Relaxed structures: ErTl

Films of ErTl with (110) faces were cut to different thicknesses. Each has the bulk's composition, and bare surfaces. The in-plane lattice was held at the bulk's, and all atoms relaxed.

ErTl (Pm-3m), spin-polarized, relaxed in PBEsol (our DFT code):
{"group": "Pm-3m", "cell": {"a": 3.762}, "sites": [["Er", "1a", 0, 0, 0], ["Tl", "1b", 0.5, 0.5, 0.5]]}

ErTl (Pm-3m), spin-polarized, relaxed in r2SCAN (VASP):
{"group": "Pm-3m", "cell": {"a": 3.783}, "sites": [["Er", "1a", 0, 0, 0], ["Tl", "1b", 0.5, 0.5, 0.5]]}

The (110) surface of ErTl (Pm-3m), 5.3 Å film, spin-polarized, relaxed in PBEsol (our DFT code):
4
Lattice="3.7626 0 0 0 5.3208 0 0 0 15.6607" pbc="T T F"
Er 0 2.66 6.423
Tl 1.881 0 6.564
Tl 1.881 2.66 9.097
Er 0 0 9.237

The (110) surface of ErTl (Pm-3m), 5.3 Å film, spin-polarized, relaxed in r2SCAN (our DFT code) (doubtful):
4
Lattice="3.779 0 0 0 5.3444 0 0 0 15.6607" pbc="T T F"
Tl 1.89 0 6.462
Er 0 2.672 6.451
Er 0 0 9.209
Tl 1.89 2.672 9.199

The (110) surface of ErTl (Pm-3m), 10.6 Å film, spin-polarized, relaxed in PBEsol (our DFT code):
8
Lattice="3.7626 0 0 0 5.3208 0 0 0 20.982" pbc="T T F"
Er 0 2.66 6.443
Tl 1.881 0 6.498
Tl 1.881 2.66 9.07
Er 0 0 9.252
Er 0 2.66 11.73
Tl 1.881 0 11.912
Er 0 0 14.539
Tl 1.881 2.66 14.484

The (110) surface of ErTl (Pm-3m), 10.6 Å film, spin-polarized, relaxed in r2SCAN (our DFT code):
8
Lattice="3.779 0 0 0 5.3444 0 0 0 20.982" pbc="T T F"
Tl 1.89 0 6.365
Er 0 2.672 6.454
Tl 1.89 2.672 9.116
Er 0 0 9.194
Er 0 2.672 11.788
Tl 1.89 0 11.866
Er 0 0 14.528
Tl 1.89 2.672 14.617
